Relaxed structures: HfAu8

In HfAu8, a fraction x of the Au atoms was replaced by Ag. Every composition used one cell of 9 atoms with 8 of these sites, and the atoms and the lattice relaxed.

HfAgAu7 (Fmm2), relaxed in PBEsol (VASP):
{"group": "Fmm2", "cell": {"a": 4.087, "b": 12.282, "c": 12.414}, "sites": [["Ag", "4a", 0, 0, 0.67], ["Au", "4a", 0, 0, 0.3356], ["Au", "8c", 0, 0.1609, 0.502], ["Au", "8c", 0, 0.1626, 0.1632], ["Au", "8c", 0, 0.1676, 0.8342], ["Hf", "4a", 0, 0, 0.9958]]}

HfAg4Au4 (Cm), relaxed in PBEsol (VASP):
{"group": "Cm", "cell": {"a": 12.393, "b": 4.033, "c": 8.754, "beta": 134.89}, "sites": [["Ag", "2a", 0.1635, 0.5, 0.6628], ["Ag", "2a", 0.1716, 0.5, 0.9995], ["Ag", "2a", 0.3305, 0, 0.6622], ["Ag", "2a", 0.4989, 0.5, 0.3393], ["Au", "2a", 0.1635, 0.5, 0.3256], ["Au", "2a", 0.3299, 0, 0.3285], ["Au", "2a", 0.3381, 0, 0.9934], ["Au", "2a", 0.4996, 0.5, 0.6798], ["Hf", "2a", 0.0043, 0, 0.0089]]}

HfAg7Au (Imm2), relaxed in PBEsol (VASP):
{"group": "Imm2", "cell": {"a": 4.046, "b": 8.764, "c": 8.695}, "sites": [["Ag", "2a", 0, 0, 0.3327], ["Ag", "4d", 0, 0.3288, 0.3337], ["Ag", "4d", 0, 0.3346, 0.6639], ["Ag", "4d", 0, 0.335, 0.0011], ["Au", "2a", 0, 0, 0.6747], ["Hf", "2a", 0, 0, 0.9952]]}

HfAg8 (I4/mmm), relaxed in r2SCAN (VASP):
{"group": "I4/mmm", "cell": {"a": 8.899, "c": 4.026}, "sites": [["Ag", "8h", 0.1665, 0.1665, 0.5], ["Ag", "8i", 0, 0.3328, 0], ["Hf", "2a", 0, 0, 0]]}
